Relaxed structures: MoGeO4

One point defect at a time was put into MoGeO4: Ge vacancy; Mo vacancy; Ge-on-Mo antisite. The perfect cell has 24 atoms. Its lattice was held, and the atoms relaxed.

A neutral Ge vacancy in MoGeO4 (I41md), 24-atom cell, spin-polarized, relaxed in r2SCAN:
23
Lattice="0 0 -6.0984 0 6.3949 0 6.3949 0 0" pbc="T T T"
Ge 0 3.197 -6.065
O 1.956 3.197 -6.048
O 4.438 3.197 -6.048
O 1.384 0 -5.901
O 5.011 0 -5.901
O 0 1.939 -4.654
O 0 4.455 -4.654
Ge 3.197 3.197 -4.612
O 3.197 1.304 -4.516
O 3.197 5.09 -4.516
Mo 0 0 -4.433
O 1.33 0 -3.222
O 5.065 0 -3.222
O 1.934 3.197 -3.156
O 4.461 3.197 -3.156
Ge 3.197 0 -3.145
Mo 0 3.197 -2.845
O 3.197 1.224 -1.657
O 3.197 5.171 -1.657
Mo 3.197 3.197 -1.553
O 0 2 -1.442
O 0 4.395 -1.442
Mo 3.197 0 -0.051

A neutral Ge vacancy in MoGeO4 (I41md), 24-atom cell, spin-polarized, relaxed in PBEsol (doubtful):
23
Lattice="0 0 -6.107 0 6.3875 0 6.3875 0 0" pbc="T T T"
Ge 0 3.194 -6.053
O 1.964 3.194 -6.085
O 4.424 3.194 -6.085
O 1.365 0 -5.907
O 5.023 0 -5.907
O 3.194 1.299 -4.568
O 0 1.963 -4.599
Ge 3.194 3.194 -4.593
O 0 4.425 -4.599
O 3.194 5.088 -4.568
Mo 0 0 -4.463
O 1.341 0 -3.237
Ge 3.194 0 -3.167
O 5.047 0 -3.237
O 1.951 3.194 -3.116
O 4.437 3.194 -3.116
Mo 0 3.194 -2.84
O 3.194 1.232 -1.663
O 3.194 5.155 -1.663
O 0 1.976 -1.489
Mo 3.194 3.194 -1.517
O 0 4.412 -1.489
Mo 3.194 0 -0.057

A neutral Mo vacancy in MoGeO4 (I41md), 24-atom cell, spin-polarized, relaxed in r2SCAN:
23
Lattice="0 0 -6.0984 0 6.3949 0 6.3949 0 0" pbc="T T T"
Mo 3.182 0.024 -5.98
O 1.917 3.185 -6.003
O 4.448 3.185 -6.003
O 6.38 4.257 -4.675
O 3.182 1.298 -4.455
Ge 3.182 3.217 -4.548
O 3.182 5.131 -4.463
O 6.38 1.706 -4.212
Mo 6.38 3.077 -3.267
O 1.948 3.219 -3.099
O 4.417 3.219 -3.099
Ge 3.182 0.016 -2.971
O 1.36 0.007 -2.866
O 5.004 0.007 -2.866
Ge 6.38 0.014 -1.627
O 3.182 1.362 -1.526
O 6.38 2.053 -1.465
Mo 3.182 3.211 -1.493
O 6.38 4.506 -1.549
O 3.182 5.057 -1.502
O 1.382 0.033 -0.223
O 4.982 0.033 -0.223
Ge 6.38 3.398 -0.184

A neutral Mo vacancy in MoGeO4 (I41md), 24-atom cell, spin-polarized, relaxed in PBEsol:
23
Lattice="0 0 -6.107 0 6.3875 0 6.3875 0 0" pbc="T T T"
Mo 3.179 0.024 -5.987
O 1.918 3.173 -6.026
O 4.44 3.173 -6.026
O 6.372 4.278 -4.68
Ge 3.179 3.21 -4.554
O 3.179 1.28 -4.481
O 3.179 5.138 -4.498
O 6.372 1.721 -4.2
Mo 6.372 3.113 -3.26
O 1.95 3.223 -3.079
O 4.407 3.223 -3.079
Ge 3.179 0.013 -2.963
O 1.353 6.378 -2.894
O 5.005 6.378 -2.894
Ge 6.372 0.027 -1.633
O 6.372 4.49 -1.556
O 3.179 1.346 -1.506
O 6.372 2.035 -1.487
Mo 3.179 3.206 -1.492
O 3.179 5.06 -1.468
O 1.384 0.035 -0.229
O 4.973 0.035 -0.229
Ge 6.372 3.374 -0.176

A neutral Ge-on-Mo antisite in MoGeO4 (I41md), 24-atom cell, spin-polarized, relaxed in r2SCAN:
24
Lattice="0 0 -6.0984 0 6.3949 0 6.3949 0 0" pbc="T T T"
Ge 0 3.197 -6.073
O 1.944 3.197 -6.011
O 4.451 3.197 -6.011
O 0 1.911 -4.653
O 0 4.484 -4.653
Ge 0 0 -4.573
Ge 3.197 3.197 -4.588
O 3.197 1.251 -4.493
O 3.197 5.144 -4.493
Ge 3.197 0 -3.079
Mo 0 3.197 -3.069
O 1.964 3.197 -3.141
O 4.431 3.197 -3.141
O 1.216 0 -3.042
O 5.179 0 -3.042
O 3.197 1.212 -1.607
Mo 3.197 3.197 -1.552
O 3.197 5.183 -1.607
Ge 0 0 -1.516
O 0 1.937 -1.437
O 0 4.458 -1.437
O 1.214 0 -0.003
Mo 3.197 0 -0.009
O 5.181 0 -0.003

A neutral Ge-on-Mo antisite in MoGeO4 (I41md), 24-atom cell, spin-polarized, relaxed in PBEsol (doubtful):
24
Lattice="0 0 -6.107 0 6.3875 0 6.3875 0 0" pbc="T T T"
Ge 0 3.194 -6.062
O 1.949 3.194 -6.059
O 4.438 3.194 -6.059
Ge 0 0 -4.562
O 0 1.937 -4.604
Ge 3.194 3.194 -4.607
O 0 4.451 -4.604
O 3.194 1.243 -4.549
O 3.194 5.145 -4.549
Ge 3.194 0 -3.089
O 1.955 3.194 -3.131
O 4.432 3.194 -3.131
O 1.217 0 -3.047
O 5.17 0 -3.047
Mo 0 3.194 -3.029
O 3.194 1.219 -1.59
O 3.194 5.168 -1.59
Ge 0 0 -1.531
O 0 1.952 -1.47
Mo 3.194 3.194 -1.535
O 0 4.435 -1.47
O 1.23 0 -0.004
Mo 3.194 0 -0.013
O 5.157 0 -0.004
